Relaxed structures: BaSr2SnN

In BaSr2SnN, one Ba atom in 6 was replaced by Rb, Y or Eu. All runs used one cell of 30 atoms, in which the atoms and the lattice relaxed.

BaSr2SnN (P2/m), relaxed in PBEsol:
{"group": "P2/m", "cell": {"a": 5.24, "b": 5.242, "c": 5.282, "beta": 90.02}, "sites": [["Ba", "1a", 0, 0, 0], ["N", "1c", 0, 0, 0.5], ["Sn", "1e", 0.5, 0.5, 0], ["Sr", "1f", 0, 0.5, 0.5], ["Sr", "1g", 0.5, 0, 0.5]]}

BaSr2SnN (started in P2/m), relaxed in HSE06:
{"group": "Pmmm", "cell": {"a": 5.25, "b": 5.254, "c": 5.527}, "sites": [["Ba", "1a", 0, 0, 0], ["N", "1c", 0, 0, 0.5], ["Sn", "1f", 0.5, 0.5, 0], ["Sr", "1d", 0.5, 0, 0.5], ["Sr", "1g", 0, 0.5, 0.5]]}

BaSr2SnN (P2/m), relaxed in HISS:
{"group": "P2/m", "cell": {"a": 5.232, "b": 5.225, "c": 5.565, "beta": 90.01}, "sites": [["Ba", "1a", 0, 0, 0], ["N", "1c", 0, 0, 0.5], ["Sn", "1e", 0.5, 0.5, 0], ["Sr", "1f", 0, 0.5, 0.5], ["Sr", "1g", 0.5, 0, 0.5]]}

Rb substituting for Ba in BaSr2SnN (P2/m), 1 in 6, relaxed in PBEsol:
{"group": "C2/m", "cell": {"a": 14.929, "b": 10.459, "c": 11.858, "beta": 109.34}, "sites": [["Ba", "2b", 0, 0.5, 0], ["Ba", "4i", 0.1646, 0, 0.6606], ["Ba", "4i", 0.1681, 0.5, 0.6703], ["N", "4i", 0.084, 0.5, 0.834], ["N", "4i", 0.0891, 0, 0.8198], ["N", "4i", 0.2493, 0.5, 0.5052], ["Rb", "2a", 0, 0, 0], ["Sn", "4h", 0, 0.2533, 0.5], ["Sn", "8j", 0.1704, 0.2574, 0.1706], ["Sr", "4f", 0.25, 0.25, 0.5], ["Sr", "4i", 0.0822, 0, 0.3279], ["Sr", "4i", 0.0828, 0.5, 0.3344], ["Sr", "4i", 0.2478, 0, 0.9971], ["Sr", "8j", 0.0832, 0.2472, 0.8355]]}

Rb substituting for Ba in BaSr2SnN (P2/m), 1 in 6, relaxed in HSE06:
{"group": "C2/m", "cell": {"a": 15.328, "b": 10.464, "c": 12.338, "beta": 111.68}, "sites": [["Ba", "2b", 0, 0.5, 0], ["Ba", "4i", 0.1618, 0, 0.6597], ["Ba", "4i", 0.1689, 0.5, 0.6706], ["N", "4i", 0.0845, 0.5, 0.8337], ["N", "4i", 0.0893, 0, 0.8192], ["N", "4i", 0.25, 0, 0.4954], ["Rb", "2a", 0, 0, 0], ["Sn", "4h", 0, 0.2576, 0.5], ["Sn", "8j", 0.1699, 0.2596, 0.1701], ["Sr", "4f", 0.25, 0.25, 0.5], ["Sr", "4i", 0.0824, 0, 0.3291], ["Sr", "4i", 0.0827, 0.5, 0.3352], ["Sr", "4i", 0.2487, 0, 0.9961], ["Sr", "8j", 0.0834, 0.2483, 0.8347]]}

Y substituting for Ba in BaSr2SnN (P2/m), 1 in 6, relaxed in PBEsol:
{"group": "C2/m", "cell": {"a": 14.808, "b": 10.388, "c": 11.767, "beta": 109.27}, "sites": [["Ba", "2b", 0, 0.5, 0], ["Ba", "4i", 0.1656, 0.5, 0.6672], ["Ba", "4i", 0.1689, 0, 0.6665], ["N", "4i", 0.0723, 0, 0.8565], ["N", "4i", 0.0827, 0.5, 0.8351], ["N", "4i", 0.2498, 0, 0.5019], ["Sn", "4h", 0, 0.247, 0.5], ["Sn", "8j", 0.1622, 0.243, 0.1615], ["Sr", "4f", 0.25, 0.25, 0.5], ["Sr", "4i", 0.0824, 0.5, 0.3348], ["Sr", "4i", 0.0839, 0, 0.3285], ["Sr", "4i", 0.2468, 0, 0.0031], ["Sr", "8j", 0.0814, 0.2474, 0.8379], ["Y", "2a", 0, 0, 0]]}

Y substituting for Ba in BaSr2SnN (P2/m), 1 in 6, relaxed in HSE06:
{"group": "C2/m", "cell": {"a": 15.144, "b": 10.41, "c": 12.149, "beta": 111.05}, "sites": [["Ba", "2b", 0, 0.5, 0], ["Ba", "4i", 0.165, 0.5, 0.6664], ["Ba", "4i", 0.1715, 0, 0.664], ["N", "4i", 0.0699, 0, 0.8614], ["N", "4i", 0.084, 0.5, 0.8339], ["N", "4i", 0.2482, 0, 0.5048], ["Sn", "4h", 0, 0.2463, 0.5], ["Sn", "8j", 0.1601, 0.2412, 0.1597], ["Sr", "4f", 0.25, 0.25, 0.5], ["Sr", "4i", 0.0809, 0.5, 0.3344], ["Sr", "4i", 0.0839, 0, 0.3282], ["Sr", "4i", 0.247, 0, 0.0054], ["Sr", "8j", 0.0815, 0.2485, 0.8384], ["Y", "2a", 0, 0, 0]]}

Eu substituting for Ba in BaSr2SnN (P2/m), 1 in 6, spin-polarized, relaxed in PBEsol:
{"group": "C2/m", "cell": {"a": 14.791, "b": 10.445, "c": 11.705, "beta": 108.61}, "sites": [["Ba", "2b", 0, 0.5, 0], ["Ba", "4i", 0.1644, 0.5, 0.6658], ["Ba", "4i", 0.167, 0, 0.6666], ["Eu", "2a", 0, 0, 0], ["N", "4i", 0.0723, 0, 0.8556], ["N", "4i", 0.0822, 0.5, 0.8356], ["N", "4i", 0.2491, 0, 0.5025], ["Sn", "4h", 0, 0.2474, 0.5], ["Sn", "8j", 0.1652, 0.2461, 0.1636], ["Sr", "4f", 0.25, 0.25, 0.5], ["Sr", "4i", 0.0845, 0.5, 0.3342], ["Sr", "4i", 0.0862, 0, 0.3305], ["Sr", "4i", 0.248, 0, 0.0037], ["Sr", "8j", 0.0808, 0.249, 0.8371]]}
